Relaxed structures: NaCoF4

Films of NaCoF4 with (010) faces were cut to different thicknesses. Each has the bulk's composition, and bare surfaces. Indices refer to the conventional cell of the ordered crystal (Cmmm). On the tetragonal axes of the simpler crystal in which Na and Co aren't told apart, (010) is of the type {110}. The in-plane lattice was held at the bulk's, and all atoms relaxed.

The (010) surface of NaCoF4 (Cmmm), 3.6 Å film, spin-polarized, relaxed in PBEsol (Quantum ESPRESSO):
6
Lattice="3.1227 0 0 0 6.8921 0 0 0 15.515" pbc="T T F"
F 1.561 3.446 6.534
Na 1.561 0 7.758
F 0 1.579 7.758
Co 0 3.446 7.758
F 0 5.313 7.758
F 1.561 3.446 8.981

The (010) surface of NaCoF4 (Cmmm), 7.1 Å film, spin-polarized, relaxed in PBEsol (Quantum ESPRESSO):
12
Lattice="3.1227 0 0 0 6.8921 0 0 0 19.0705" pbc="T T F"
F 1.561 3.446 6.363
F 0 1.607 7.631
Co 0 3.446 7.558
F 0 5.285 7.631
Na 1.561 0 7.958
F 1.561 3.446 8.852
F 1.561 0 10.219
Na 1.561 3.446 11.112
F 0 1.839 11.439
F 0 5.053 11.439
Co 0 0 11.512
F 1.561 0 12.707

The (010) surface of NaCoF4 (Cmmm), 10.7 Å film, spin-polarized, relaxed in PBEsol (Quantum ESPRESSO):
18
Lattice="3.1227 0 0 0 6.8921 0 0 0 22.6259" pbc="T T F"
F 1.561 3.446 6.443
Co 0 3.446 7.648
F 0 1.605 7.655
F 0 5.287 7.655
Na 1.561 0 7.814
F 1.561 3.446 8.932
F 1.561 0 10.062
Co 0 0 11.313
F 0 1.815 11.313
Na 1.561 3.446 11.313
F 0 5.077 11.313
F 1.561 0 12.564
F 1.561 3.446 13.694
Na 1.561 0 14.812
F 0 1.605 14.971
Co 0 3.446 14.978
F 0 5.287 14.971
F 1.561 3.446 16.183

The (010) surface of NaCoF4 (Cmmm), 14.2 Å film, spin-polarized, relaxed in PBEsol (Quantum ESPRESSO):
24
Lattice="3.1227 0 0 0 6.8921 0 0 0 26.1813" pbc="T T F"
F 1.561 3.446 6.396
F 0 1.606 7.633
Co 0 3.446 7.596
F 0 5.286 7.633
Na 1.561 0 7.866
F 1.561 3.446 8.884
F 1.561 0 10.122
Na 1.561 3.446 11.201
F 0 1.815 11.339
F 0 5.077 11.339
Co 0 0 11.387
F 1.561 0 12.633
F 1.561 3.446 13.549
F 0 1.631 14.842
Co 0 3.446 14.794
F 0 5.262 14.842
Na 1.561 0 14.981
F 1.561 3.446 16.059
F 1.561 0 17.297
Na 1.561 3.446 18.315
F 0 1.84 18.548
F 0 5.052 18.548
Co 0 0 18.586
F 1.561 0 19.786
